Computed properties of In5Ga2P6As (Cm)

The starting structure is that of InP (F-43m), with 2/7 of the In replaced by Ga and 1/7 of the P replaced by As in one ordered arrangement.

How was it computed?
Our DFT code relaxed the cell in r2SCAN, with our DFT code's soft PAW datasets, plane waves to 500 eV, Gaussian smearing of 0.02 eV. A copy was also relaxed with PBEsol (our DFT code).

Computing times, on virtual CPUs of a shared AMD EPYC server
Method | k-points | One run
r2SCAN (our DFT code) | 6×6×2 | 2.3 min on 1 CPU
r2SCAN (VASP) | 6×6×2 | not given
PBEsol (our DFT code) | 6×6×2 | 68 s on 1 CPU
r2SCAN+D4 (VASP) | 6×6×2 | not given
v2-sregTM (VASP) | 6×6×2 | not given
HSE06 (our DFT code) | 3×3×1 | 78 s on 1 CPU
One run is the wall time to compute the 14-atom cell from scratch, at fixed geometry with those k-points, plus any analysis of its bands, orbitals and charges, which differs between methods. Semilocal runs correct the energies, forces and stresses of HSE06 (our DFT code) for a coarse k-mesh, and a single run's time leaves them out.

The formation energy's elemental references include orthorhombic P. The hardness isn't simulated, but is estimated as 0.151 times the shear modulus, by Teter's empirical rule. In tests on known covalent crystals, that was typically within 20% of the measured hardness, and at times 50% off. It leaves out the hardening of real samples by alloying, dopants and other defects.

Where are the atoms?
data_In5Ga2P6As
_symmetry_space_group_name_H-M 'Cm'
_symmetry_Int_Tables_number 8
_cell_length_a 13.572
_cell_length_b 4.102
_cell_length_c 12.364
_cell_angle_alpha 90
_cell_angle_beta 95.86
_cell_angle_gamma 90
loop_
_atom_site_label
_atom_site_fract_x
_atom_site_fract_y
_atom_site_fract_z
P1 0.5984 0 0.6903
P2 0.3241 0 0.5492
P3 0.0378 0 0.3969
P4 0.7538 0 0.253
P5 0.4682 0 0.103
P6 0.8851 0 0.8086
Ga1 0.7157 0 0.8473
Ga2 0.4255 0 0.7171
As1 0.1843 0 0.9501
In1 0.997 0 0.9891
In2 0.1405 0 0.5812
In3 0.858 0 0.4366
In4 0.5728 0 0.2859
In5 0.2886 0 0.1417

What is known of its stability?
At 0 K, PBEsol finds no imaginary vibration at the zone centre.

What does the calculation predict?
Property | r2SCAN | PBEsol
Formation energy (eV/atom) | −0.399 | −0.245
Bulk modulus (GPa) | n/a | 69
Vickers hardness estimate (GPa) | n/a | 5.4
Shear modulus (GPa) | n/a | 36

The tight-binding model GFN1-xTB has no result, as it failed a test of convergence.